Sr2EuCaMg2 (I4/mmm)

This crystal was modelled from Ba3CaMg2 (P4/mmm) by replacing 33.3% of the Ba by Eu in an ordered pattern, then replacing Ba by Sr.

Method
Structure relaxed by PBEsol in a DFT program. Relaxed separately: the hybrid HSE06 and the machine-learned potential MACE-MPA-0.

Computing times, on virtual CPUs of a shared AMD EPYC server
Method | k-points | One run
PBEsol | 6×6×6 | 98 s on 2 CPUs
r2SCAN | 6×6×6 | 2.4 min on 2 CPUs
HSE06 | 6×6×6 | 2.3 min on 16 CPUs
MACE-MPA-0 | n/a | under 1 s on 1 CPU
One run is the wall time to compute the 12-atom cell from scratch, at fixed geometry with those k-points, plus any analysis of its bands, orbitals and charges, which differs between methods.

PBEsol: Without U the 4f levels lie too near the Fermi level. HSE06: An open 4f shell can settle in one of several states, which need not be the lowest. HSE06 tends to make a metal's bands too wide and its moments too large, so a GGA is often nearer to measurement. Bulk Sr2EuCaMg2 was computed with parallel spins. At its relaxed geometry under PBEsol, the lower of two antiparallel starts ends about 20 meV per magnetic atom lower, so the moment, gap and stability given are not the ground state's.

Structure
The crystal is tetragonal (I4/mmm). Its primitive cell in fractional coordinates:
a, b, c = 5.776, 5.776, 13.986 Å; α, β, γ = 101.92°, 101.92°, 90°
Mg 0.0795 0.5795 0.159
Mg 0.5795 0.0795 0.159
Mg 0.4205 0.9205 0.841
Mg 0.9205 0.4205 0.841
Ca 0.25 0.75 0.5
Ca 0.75 0.25 0.5
Sr 0 0 0
Sr 0.5 0.5 0
Sr 0.6527 0.6527 0.3054
Sr 0.3473 0.3473 0.6946
Eu 0.1513 0.1513 0.3026
Eu 0.8487 0.8487 0.6974

Stability
At 0 K, PBEsol finds no imaginary vibration at the zone centre.

Properties
Property | Method and value
Formation energy (eV/atom) | PBEsol gives −0.030, HSE06 gives −0.034, MACE-MPA-0 gives −0.027
Spin moment per atom (μB) | PBEsol gives 1.23, HSE06 gives 1.31
Volume per atom (Å³) | PBEsol gives 37.19, HSE06 gives 40.89, MACE-MPA-0 gives 39.20
Bulk modulus (GPa) | PBEsol gives 19, MACE-MPA-0 gives 16

It has no band gap in PBEsol. It has none in HSE06 either.